Relaxed structures: MgZnO2

One point defect at a time was put into MgZnO2: O vacancy; F interstitial. The perfect cell has 28 atoms. Its lattice was held, and the atoms relaxed.

A neutral F interstitial in MgZnO2 (R-3m), 28-atom cell, spin-polarized, relaxed in PBEsol (Quantum ESPRESSO):
29
Lattice="-3.0061 -3.4712 -4.8716 4.5092 -0.8678 -4.8716 1.5031 -4.339 4.8716" pbc="T T T"
O 1.575 -4.278 -6.045
F 3.809 -2.112 -5.688
Mg 1.485 -6.056 -4.873
Mg 3.027 -3.554 -4.78
Mg 0.091 -3.445 -4.846
Mg -2.806 -3.375 -4.732
O 2.92 -5.2 -3.783
O 1.544 -7.828 -3.713
O 1.603 -2.548 -3.732
O 0.046 -5.172 -3.633
O -1.391 -2.554 -3.587
O 4.641 -2.562 -3.517
Zn 2.917 -7.037 -2.48
Zn 0.205 -1.802 -2.502
Zn 0.027 -6.895 -2.362
Zn 1.615 -4.403 -2.355
Zn 4.668 -4.179 -2.423
Zn 3.055 -1.716 -2.399
Zn -1.37 -4.3 -2.336
O 3.775 -5.605 -1.601
O 1.649 -0.799 -1.157
O -1.475 -6.083 -1.087
O 1.395 -6.06 -1.094
O 0.101 -3.522 -1.14
O 2.951 -3.313 -1.121
Mg 1.524 -2.52 0.037
Mg 0.012 -5.168 0.095
Mg 2.949 -5.098 0.072
O 1.546 -4.309 1.271
